Relaxed structures: BaIn2O4

In BaIn2O4, a fraction x of the Ba atoms was replaced by Sr. Every composition used one cell of 14 atoms with 2 of these sites, and the atoms and the lattice relaxed.

BaIn2O4 (P21/m), relaxed in HISS+SOC:
{"group": "P2_1/m", "cell": {"a": 6.338, "b": 4.304, "c": 8.054, "beta": 101.21}, "sites": [["Ba", "2e", 0.2314, 0.75, 0.4267], ["In", "2e", 0.1558, 0.25, 0.1118], ["In", "2e", 0.3458, 0.75, 0.8687], ["O", "2e", 0.0406, 0.75, 0.6966], ["O", "2e", 0.1447, 0.75, 0.0696], ["O", "2e", 0.3622, 0.25, 0.9322], ["O", "2e", 0.4408, 0.25, 0.3085]]}

BaSrIn4O8 (Pm), relaxed in HISS+SOC:
{"group": "Pm", "cell": {"a": 6.303, "b": 4.271, "c": 7.922, "beta": 101.28}, "sites": [["Ba", "1a", 0.7685, 0, 0.5707], ["In", "1a", 0.1561, 0, 0.1153], ["In", "1a", 0.6546, 0, 0.1346], ["In", "1b", 0.3452, 0.5, 0.8658], ["In", "1b", 0.8438, 0.5, 0.8849], ["O", "1a", 0.3623, 0, 0.9321], ["O", "1a", 0.4375, 0, 0.3152], ["O", "1a", 0.8545, 0, 0.9292], ["O", "1a", 0.9643, 0, 0.3096], ["O", "1b", 0.043, 0.5, 0.6892], ["O", "1b", 0.1443, 0.5, 0.0741], ["O", "1b", 0.5536, 0.5, 0.6837], ["O", "1b", 0.639, 0.5, 0.0697], ["Sr", "1b", 0.2331, 0.5, 0.4259]]}

SrIn2O4 (P21/m), relaxed in r2SCAN:
{"group": "P2_1/m", "cell": {"a": 6.287, "b": 4.289, "c": 7.804, "beta": 101.19}, "sites": [["In", "2e", 0.156, 0.25, 0.1188], ["In", "2e", 0.3449, 0.75, 0.8619], ["O", "2e", 0.0376, 0.75, 0.68], ["O", "2e", 0.1458, 0.75, 0.0773], ["O", "2e", 0.3614, 0.25, 0.9283], ["O", "2e", 0.4419, 0.25, 0.3259], ["Sr", "2e", 0.2337, 0.75, 0.4281]]}
